Relaxed structures: MgMoN2

A uniaxial stress strained MgMoN2 along [0001]. Positive strain is tensile. The atoms and the rest of the lattice relaxed, so that the only stress is the imposed one.

MgMoN2 (P63/mmc), relaxed in TM (VASP):
{"group": "P6_3/mmc", "cell": {"a": 2.909, "c": 10.519}, "sites": [["Mg", "2a", 0, 0, 0], ["Mo", "2c", "1/3", "2/3", 0.25], ["N", "4f", "1/3", "2/3", 0.6266]]}

MgMoN2 (P63/mmc), -2% uniaxial strain along [0001], relaxed in r2SCAN (VASP):
{"group": "P6_3/mmc", "cell": {"a": 2.919, "c": 10.31}, "sites": [["Mg", "2a", 0, 0, 0], ["Mo", "2c", "1/3", "2/3", 0.25], ["N", "4f", "1/3", "2/3", 0.6261]]}

MgMoN2 (P63/mmc), -2% uniaxial strain along [0001], relaxed in PBEsol (VASP):
{"group": "P6_3/mmc", "cell": {"a": 2.907, "c": 10.295}, "sites": [["Mg", "2a", 0, 0, 0], ["Mo", "2c", "1/3", "2/3", 0.25], ["N", "4f", "1/3", "2/3", 0.6269]]}

MgMoN2 (P63/mmc), -2% uniaxial strain along [0001], relaxed in TM (VASP):
{"group": "P6_3/mmc", "cell": {"a": 2.917, "c": 10.308}, "sites": [["Mg", "2a", 0, 0, 0], ["Mo", "2c", "1/3", "2/3", 0.25], ["N", "4f", "1/3", "2/3", 0.6255]]}

MgMoN2 (P63/mmc), -1% uniaxial strain along [0001], relaxed in r2SCAN (VASP):
{"group": "P6_3/mmc", "cell": {"a": 2.915, "c": 10.415}, "sites": [["Mg", "2a", 0, 0, 0], ["Mo", "2c", "1/3", "2/3", 0.25], ["N", "4f", "1/3", "2/3", 0.6266]]}

MgMoN2 (P63/mmc), -1% uniaxial strain along [0001], relaxed in PBEsol (VASP):
{"group": "P6_3/mmc", "cell": {"a": 2.903, "c": 10.401}, "sites": [["Mg", "2a", 0, 0, 0], ["Mo", "2c", "1/3", "2/3", 0.25], ["N", "4f", "1/3", "2/3", 0.6274]]}

MgMoN2 (P63/mmc), -1% uniaxial strain along [0001], relaxed in TM (VASP):
{"group": "P6_3/mmc", "cell": {"a": 2.913, "c": 10.413}, "sites": [["Mg", "2a", 0, 0, 0], ["Mo", "2c", "1/3", "2/3", 0.25], ["N", "4f", "1/3", "2/3", 0.626]]}

MgMoN2 (P63/mmc), +1% uniaxial strain along [0001], relaxed in r2SCAN (VASP):
{"group": "P6_3/mmc", "cell": {"a": 2.908, "c": 10.625}, "sites": [["Mg", "2a", 0, 0, 0], ["Mo", "2c", "1/3", "2/3", 0.25], ["N", "4f", "1/3", "2/3", 0.6277]]}

MgMoN2 (P63/mmc), +1% uniaxial strain along [0001], relaxed in PBEsol (VASP):
{"group": "P6_3/mmc", "cell": {"a": 2.895, "c": 10.611}, "sites": [["Mg", "2a", 0, 0, 0], ["Mo", "2c", "1/3", "2/3", 0.25], ["N", "4f", "1/3", "2/3", 0.6285]]}

MgMoN2 (P63/mmc), +1% uniaxial strain along [0001], relaxed in TM (VASP):
{"group": "P6_3/mmc", "cell": {"a": 2.905, "c": 10.624}, "sites": [["Mg", "2a", 0, 0, 0], ["Mo", "2c", "1/3", "2/3", 0.25], ["N", "4f", "1/3", "2/3", 0.6271]]}

MgMoN2 (P63/mmc), +2% uniaxial strain along [0001], relaxed in r2SCAN (VASP):
{"group": "P6_3/mmc", "cell": {"a": 2.904, "c": 10.73}, "sites": [["Mg", "2a", 0, 0, 0], ["Mo", "2c", "1/3", "2/3", 0.25], ["N", "4f", "1/3", "2/3", 0.6282]]}

MgMoN2 (P63/mmc), +2% uniaxial strain along [0001], relaxed in PBEsol (VASP):
{"group": "P6_3/mmc", "cell": {"a": 2.892, "c": 10.716}, "sites": [["Mg", "2a", 0, 0, 0], ["Mo", "2c", "1/3", "2/3", 0.25], ["N", "4f", "1/3", "2/3", 0.6291]]}

MgMoN2 (P63/mmc), +2% uniaxial strain along [0001], relaxed in TM (VASP):
{"group": "P6_3/mmc", "cell": {"a": 2.901, "c": 10.729}, "sites": [["Mg", "2a", 0, 0, 0], ["Mo", "2c", "1/3", "2/3", 0.25], ["N", "4f", "1/3", "2/3", 0.6277]]}

MgMoN2 (P63/mmc), +2% uniaxial strain along [0001], other dimensions held, relaxed in r2SCAN (VASP):
{"group": "P6_3/mmc", "cell": {"a": 2.911, "c": 10.73}, "sites": [["Mg", "2a", 0, 0, 0], ["Mo", "2c", "1/3", "2/3", 0.25], ["N", "4f", "1/3", "2/3", 0.6283]]}

MgMoN2 (P63/mmc), +2% uniaxial strain along [0001], other dimensions held, relaxed in PBEsol (VASP):
{"group": "P6_3/mmc", "cell": {"a": 2.899, "c": 10.716}, "sites": [["Mg", "2a", 0, 0, 0], ["Mo", "2c", "1/3", "2/3", 0.25], ["N", "4f", "1/3", "2/3", 0.6292]]}

MgMoN2 (P63/mmc), +2% uniaxial strain along [0001], other dimensions held, relaxed in TM (VASP):
{"group": "P6_3/mmc", "cell": {"a": 2.909, "c": 10.729}, "sites": [["Mg", "2a", 0, 0, 0], ["Mo", "2c", "1/3", "2/3", 0.25], ["N", "4f", "1/3", "2/3", 0.6277]]}
